Relaxed structures: BaSnS2

Films of BaSnS2 with (010) faces were cut to different thicknesses. Each has the bulk's composition, and bare surfaces. The in-plane lattice was held at the bulk's, and all atoms relaxed.

BaSnS2 (P21/c), relaxed in LDA (GPAW):
{"group": "P2_1/c", "cell": {"a": 5.994, "b": 11.87, "c": 6.144, "beta": 97.6}, "sites": [["Ba", "4e", 0.0713, 0.6166, 0.2643], ["S", "4e", 0.1327, 0.6261, 0.7722], ["S", "4e", 0.4146, 0.1563, 0.1055], ["Sn", "4e", 0.4456, 0.1317, 0.6895]]}

The (010) surface of BaSnS2 (P21/c), 5.9 Å film, relaxed in LDA (GPAW):
8
Lattice="6.1446 0.0059 0 -0.7956 5.9411 0 0 0 16.1768" pbc="T T F"
S 3.766 5.131 6.644
Ba 0.689 5.544 6.558
Sn 3.876 2.622 6.781
S 0.35 2.487 6.872
S 3.422 2.49 9.304
Sn 0.803 2.619 9.396
S 0.694 5.128 9.533
Ba 3.761 5.547 9.619

The (010) surface of BaSnS2 (P21/c), 11.9 Å film, relaxed in LDA (GPAW):
16
Lattice="6.1446 0.0059 0 -0.7956 5.9411 0 0 0 22.1238" pbc="T T F"
Ba 0.599 5.437 6.541
S 3.679 4.984 6.565
Sn 3.784 2.513 6.893
S 0.241 2.363 7.132
S 3.355 2.535 9.433
S 0.679 5.216 9.53
Ba 3.757 5.595 9.615
Sn 0.768 2.7 9.651
Ba 1.592 0.352 12.509
Sn 4.581 3.247 12.473
S 4.67 0.731 12.594
S 1.994 3.412 12.691
S 5.108 3.584 14.992
Sn 1.565 3.434 15.231
Ba 4.75 0.51 15.582
S 1.67 0.963 15.559

The (010) surface of BaSnS2 (P21/c), 17.8 Å film, relaxed in LDA (GPAW):
24
Lattice="6.1446 0.0059 0 -0.7956 5.9411 0 0 0 28.0708" pbc="T T F"
S 3.71 4.982 6.533
Ba 0.63 5.432 6.535
Sn 3.801 2.529 6.936
S 0.262 2.356 7.185
S 3.399 2.623 9.478
S 0.737 5.266 9.521
Ba 3.818 5.689 9.582
Sn 0.815 2.758 9.689
Ba 1.624 0.407 12.475
S 4.696 0.774 12.544
Sn 4.577 3.291 12.596
S 2.008 3.464 12.931
S 5.08 3.467 15.14
S 1.624 0.771 15.526
Sn 1.505 3.288 15.475
Ba 4.697 0.41 15.596
Sn 3.888 2.761 18.381
S 3.809 5.269 18.55
Ba 0.746 5.686 18.489
S 0.326 2.62 18.593
S 3.334 2.358 20.886
Sn 0.728 2.526 21.134
S 0.638 4.979 21.538
Ba 3.702 5.435 21.535
